Relaxed structures: In3PAsSb

Shear strain was applied to In3PAsSb between [1-100] and [0001]. The strain is the decrease of the right angle between them, in hundredths of a radian. Indices refer to the conventional cell of the ordered crystal (P3m1). Only the atoms relaxed in the strained cells.

In3PAsSb (P3m1), +1.5% shear strain between [1-100] and [0001], relaxed in PBEsol (GPAW):
{"group": "Cm", "cell": {"a": 7.529, "b": 4.347, "c": 21.332, "beta": 90.86}, "sites": [["As", "2a", 0.1656, 0.5, 0.7996], ["As", "2a", 0.4986, 0.5, 0.6365], ["In", "2a", 0.0008, 0, 0.993], ["In", "2a", 0.1664, 0.5, 0.6765], ["In", "2a", 0.1692, 0.5, 0.1469], ["In", "2a", 0.3334, 0, 0.8395], ["In", "2a", 0.3343, 0, 0.3311], ["In", "2a", 0.4997, 0.5, 0.514], ["P", "2a", 0.0016, 0, 0.1131], ["P", "2a", 0.3333, 0, 0.9589], ["Sb", "2a", 0.1659, 0.5, 0.2792], ["Sb", "2a", 0.3313, 0, 0.4616]]}

In3PAsSb (P3m1), +3% shear strain between [1-100] and [0001], relaxed in PBEsol (GPAW):
{"group": "Cm", "cell": {"a": 7.529, "b": 4.347, "c": 21.334, "beta": 91.72}, "sites": [["As", "2a", 0.1645, 0.5, 0.7996], ["As", "2a", 0.4973, 0.5, 0.6365], ["In", "2a", 0.0016, 0, 0.993], ["In", "2a", 0.1662, 0.5, 0.6765], ["In", "2a", 0.1716, 0.5, 0.1469], ["In", "2a", 0.3333, 0, 0.8395], ["In", "2a", 0.3353, 0, 0.3311], ["In", "2a", 0.4994, 0.5, 0.514], ["P", "2a", 0.0031, 0, 0.1131], ["P", "2a", 0.3332, 0, 0.9589], ["Sb", "2a", 0.1652, 0.5, 0.2792], ["Sb", "2a", 0.3293, 0, 0.4616]]}

In3PAsSb (P3m1), +4.5% shear strain between [1-100] and [0001], relaxed in PBEsol (GPAW):
{"group": "Cm", "cell": {"a": 7.53, "b": 4.347, "c": 21.337, "beta": 92.58}, "sites": [["As", "2a", 0.1632, 0.5, 0.7996], ["As", "2a", 0.4953, 0.5, 0.6365], ["In", "2a", 0.0031, 0, 0.9931], ["In", "2a", 0.1653, 0.5, 0.6765], ["In", "2a", 0.1749, 0.5, 0.147], ["In", "2a", 0.3332, 0, 0.8395], ["In", "2a", 0.3365, 0, 0.3312], ["In", "2a", 0.498, 0.5, 0.514], ["P", "2a", 0.0055, 0, 0.1132], ["P", "2a", 0.3337, 0, 0.9589], ["Sb", "2a", 0.1648, 0.5, 0.2792], ["Sb", "2a", 0.3264, 0, 0.4615]]}
